Computed properties of PbZnSn2SeS3 (Cm)

This crystal was derived from PbCdSn2Se4 (C2/m; itself made from PbSnTe2 by substitution) by replacing 75% of the Se by S in an ordered pattern, then replacing Cd by Zn.

Method
We optimised the atoms and lattice with plane-wave PBEsol in VASP, keeping the symmetry. We then ran the hybrid HSE06 (VASP) and r2SCAN (GPAW) on the result. For comparison we relaxed it with the machine-learned potential PET-OMat-S.

Computing times, on virtual CPUs of a shared Intel Xeon server
Method | k-points | One run
PBEsol (VASP) | 6×6×3 | not given
r2SCAN (GPAW) | 6×6×3 | 5.2 min on 6 CPUs
MGGAC (VASP) | 6×6×3 | not given
HSE06 (VASP) | 4×4×2 | not given
PET-OMat-S | n/a | under 1 s on 1 CPU
One run is the wall time to compute the 8-atom cell from scratch, at fixed geometry with those k-points, plus any analysis of its bands, orbitals and charges, which differs between methods.

Spin-orbit coupling is left out of the properties listed below, though the crystal holds Pb. The formation energy's elemental references include the S8 molecule.

Structure
The crystal is monoclinic (Cm). Its primitive cell in fractional coordinates:
a, b, c = 6.918, 6.918, 7.319 Å; α, β, γ = 99.03°, 99.03°, 32.94°
S 0.3755 0.3755 0.1584
S 0.1038 0.1038 0.4138
S 0.6412 0.6412 0.8976
Se 0.8945 0.8945 0.6153
Zn 0.4905 0.4905 0.4487
Sn 0.7495 0.7495 0.2483
Sn 0.2421 0.2421 0.7257
Pb 0.0028 0.0028 0.9922

Zn has 3 S at 2.40 to 2.51 and 2 Se at 2.73 Å; Pb has 5 S at 2.85 to 3.16 and 1 Se at 2.89 Å.

Stability
At 0 K, PET-OMat-S finds no imaginary vibration in a supercell of 64 atoms.

Properties
Band gap (eV): PBEsol gives 0.00, HSE06 gives 0.36, r2SCAN gives 0.15
Formation energy (eV/atom): PBEsol gives −0.455, PET-OMat-S gives −0.454
Volume per atom (Å³): PBEsol gives 23.48, PET-OMat-S gives 27.18
Bulk modulus (GPa): PET-OMat-S gives 12

It has no band gap in PBEsol.